Crystal record: Sr2ZrPbO6 (I4/m)

Sr2ZrPbO6 was derived from Sr2ZrTiO6 (Amm2; itself made from BaTiO3 by substitution) by replacing Ti by Pb, then relaxing it anew from a structure of space group I4/m.

Structure relaxed by PBEsol in the program ABINIT. Also run on that structure: the hybrid HSE06@PBE (GPAW). Relaxed separately: the machine-learned potential SevenNet-0.

Computing times, on virtual CPUs of a shared server
Method | k-points | One run
PBEsol (ABINIT) | 5×5×5 | 2.6 min on 16 CPUs
SCAN (VASP) | 5×5×5 | not given
HSE06@PBE (GPAW) | 3×3×3 | not given
SevenNet-0 | n/a | under 1 s on 1 CPU
One run is the wall time to compute the 10-atom cell from scratch, at fixed geometry with those k-points, plus any analysis of its bands, orbitals and charges, which differs between methods.

A machine-learned potential finds that this structure, once disturbed, distorts and gains at least 23 meV per atom. The HSE06@PBE k-mesh misses a band edge, which was reached by a step of 0.52 eV along the PBEsol bands. Spin-orbit coupling is left out of the properties listed below, though the crystal holds Pb.

Method | Band gap (eV) | Formation energy (eV/atom) | Volume per atom (Å³)
PBEsol | 2.28 | −2.558 | 14.16
HSE06@PBE | 3.97 | n/a | n/a
SevenNet-0 | n/a | −2.492 | 14.85

In PBEsol the gap is nearly direct; the valence edge is mainly O p; the conduction edge is mainly Pb s, O p and Zr d.

At 0 K, SevenNet-0 finds it unstable, with imaginary vibration at the zone centre (down to 113i cm⁻¹).

The crystal is tetragonal (I4/m). Its primitive cell in JSON:
{"lattice_angstrom": [[-2.8986, 2.8986, 4.2139], [2.8986, -2.8986, 4.2139], [2.8986, 2.8986, -4.2139]], "species": ["O", "O", "O", "O", "O", "O", "Pb", "Sr", "Sr", "Zr"], "fractional": [[0.7448, 0.7448, 0.0], [0.2552, 0.2552, 0.0], [0.3218, 0.811, 0.1328], [0.6782, 0.189, 0.8672], [0.811, 0.6782, 0.4892], [0.189, 0.3218, 0.5108], [0.0, 0.0, 0.0], [0.25, 0.75, 0.5], [0.75, 0.25, 0.5], [0.5, 0.5, 0.0]]}